Relaxed structures: NaBaBi

Biaxial strain was applied to NaBaBi in the (0001) plane. Positive strain is tensile. The atoms and the rest of the lattice relaxed, so that the only stress is the imposed one.

NaBaBi (P-62m), +0.75% biaxial strain in the (0001) plane, relaxed in PBEsol (GPAW):
{"group": "P-62m", "cell": {"a": 8.624, "c": 5.078}, "sites": [["Ba", "3f", 0, 0.4169, 0], ["Bi", "1a", 0, 0, 0], ["Bi", "2d", "1/3", "2/3", 0.5], ["Na", "3g", 0, 0.7587, 0.5]]}

NaBaBi (P-62m), +1.5% biaxial strain in the (0001) plane, relaxed in PBEsol (GPAW):
{"group": "P-62m", "cell": {"a": 8.688, "c": 5.054}, "sites": [["Ba", "3f", 0, 0.4158, 0], ["Bi", "1a", 0, 0, 0], ["Bi", "2d", "1/3", "2/3", 0.5], ["Na", "3g", 0, 0.7584, 0.5]]}

NaBaBi (P-62m), +2.25% biaxial strain in the (0001) plane, relaxed in PBEsol (GPAW):
{"group": "P-62m", "cell": {"a": 8.752, "c": 5.032}, "sites": [["Ba", "3f", 0, 0.4147, 0], ["Bi", "1a", 0, 0, 0], ["Bi", "2d", "1/3", "2/3", 0.5], ["Na", "3g", 0, 0.7582, 0.5]]}

NaBaBi (P-62m), +2.25% biaxial strain in the (0001) plane, other dimensions held, relaxed in PBEsol (GPAW):
{"group": "P-62m", "cell": {"a": 8.752, "c": 5.102}, "sites": [["Ba", "3f", 0, 0.4154, 0], ["Bi", "1a", 0, 0, 0], ["Bi", "2d", "1/3", "2/3", 0.5], ["Na", "3g", 0, 0.7585, 0.5]]}
